Relaxed structures: Ba2CoZnN

In Ba2CoZnN, every Co atom was replaced by Mg or Fe. Each began in the structure of Ba2CoZnN, and the atoms and the lattice relaxed within its symmetry.

Ba2CoZnN (P4/mmm), relaxed in rev-vdW-DF2 (VASP):
{"group": "P4/mmm", "cell": {"a": 5.729, "c": 3.551}, "sites": [["Ba", "2e", 0, 0.5, 0.5], ["Co", "1a", 0, 0, 0], ["N", "1b", 0, 0, 0.5], ["Zn", "1c", 0.5, 0.5, 0]]}

Ba2CoZnN (P4/mmm), relaxed in SCAN+rVV10 (VASP):
{"group": "P4/mmm", "cell": {"a": 5.754, "c": 3.516}, "sites": [["Ba", "2e", 0, 0.5, 0.5], ["Co", "1a", 0, 0, 0], ["N", "1b", 0, 0, 0.5], ["Zn", "1c", 0.5, 0.5, 0]]}

Ba2CoZnN (P4/mmm), relaxed in r2SCAN+rVV10 (our DFT code):
{"group": "P4/mmm", "cell": {"a": 5.749, "c": 3.517}, "sites": [["Ba", "2e", 0, 0.5, 0.5], ["Co", "1a", 0, 0, 0], ["N", "1b", 0, 0, 0.5], ["Zn", "1c", 0.5, 0.5, 0]]}

Ba2CoZnN (P4/mmm), relaxed in HSE06 (our DFT code):
{"group": "P4/mmm", "cell": {"a": 5.801, "c": 3.507}, "sites": [["Ba", "2e", 0, 0.5, 0.5], ["Co", "1a", 0, 0, 0], ["N", "1b", 0, 0, 0.5], ["Zn", "1c", 0.5, 0.5, 0]]}

Ba2MgZnN (P4/mmm), relaxed in PBEsol (our DFT code):
{"group": "P4/mmm", "cell": {"a": 5.673, "c": 4.114}, "sites": [["Ba", "2e", 0, 0.5, 0.5], ["Mg", "1a", 0, 0, 0], ["N", "1b", 0, 0, 0.5], ["Zn", "1c", 0.5, 0.5, 0]]}

Ba2MgZnN (P4/mmm), relaxed in rev-vdW-DF2 (VASP):
{"group": "P4/mmm", "cell": {"a": 5.733, "c": 4.126}, "sites": [["Ba", "2e", 0, 0.5, 0.5], ["Mg", "1a", 0, 0, 0], ["N", "1b", 0, 0, 0.5], ["Zn", "1c", 0.5, 0.5, 0]]}

Ba2MgZnN (P4/mmm), relaxed in SCAN+rVV10 (VASP):
{"group": "P4/mmm", "cell": {"a": 5.748, "c": 4.095}, "sites": [["Ba", "2e", 0, 0.5, 0.5], ["Mg", "1a", 0, 0, 0], ["N", "1b", 0, 0, 0.5], ["Zn", "1c", 0.5, 0.5, 0]]}

Ba2MgZnN (P4/mmm), relaxed in r2SCAN+rVV10 (our DFT code):
{"group": "P4/mmm", "cell": {"a": 5.749, "c": 4.107}, "sites": [["Ba", "2e", 0, 0.5, 0.5], ["Mg", "1a", 0, 0, 0], ["N", "1b", 0, 0, 0.5], ["Zn", "1c", 0.5, 0.5, 0]]}

Ba2MgZnN (P4/mmm), relaxed in HSE06 (our DFT code):
{"group": "P4/mmm", "cell": {"a": 5.793, "c": 4.127}, "sites": [["Ba", "2e", 0, 0.5, 0.5], ["Mg", "1a", 0, 0, 0], ["N", "1b", 0, 0, 0.5], ["Zn", "1c", 0.5, 0.5, 0]]}

Ba2FeZnN (P4/mmm), not the ground state, relaxed in PBEsol (our DFT code) (doubtful):
{"group": "P4/mmm", "cell": {"a": 5.66, "c": 3.545}, "sites": [["Ba", "2e", 0, 0.5, 0.5], ["Fe", "1a", 0, 0, 0], ["N", "1b", 0, 0, 0.5], ["Zn", "1c", 0.5, 0.5, 0]]}

Ba2FeZnN (P4/mmm), not the ground state, relaxed in rev-vdW-DF2 (VASP) (doubtful):
{"group": "P4/mmm", "cell": {"a": 5.707, "c": 3.59}, "sites": [["Ba", "2e", 0, 0.5, 0.5], ["Fe", "1a", 0, 0, 0], ["N", "1b", 0, 0, 0.5], ["Zn", "1c", 0.5, 0.5, 0]]}

Ba2FeZnN (P4/mmm), not the ground state, relaxed in SCAN+rVV10 (VASP) (doubtful):
{"group": "P4/mmm", "cell": {"a": 5.738, "c": 3.557}, "sites": [["Ba", "2e", 0, 0.5, 0.5], ["Fe", "1a", 0, 0, 0], ["N", "1b", 0, 0, 0.5], ["Zn", "1c", 0.5, 0.5, 0]]}

Ba2FeZnN (P4/mmm), not the ground state, relaxed in r2SCAN+rVV10 (our DFT code) (doubtful):
{"group": "P4/mmm", "cell": {"a": 5.734, "c": 3.551}, "sites": [["Ba", "2e", 0, 0.5, 0.5], ["Fe", "1a", 0, 0, 0], ["N", "1b", 0, 0, 0.5], ["Zn", "1c", 0.5, 0.5, 0]]}

Ba2FeZnN (P4/mmm), not the ground state, relaxed in HSE06 (our DFT code) (doubtful):
{"group": "P4/mmm", "cell": {"a": 5.772, "c": 3.54}, "sites": [["Ba", "2e", 0, 0.5, 0.5], ["Fe", "1a", 0, 0, 0], ["N", "1b", 0, 0, 0.5], ["Zn", "1c", 0.5, 0.5, 0]]}
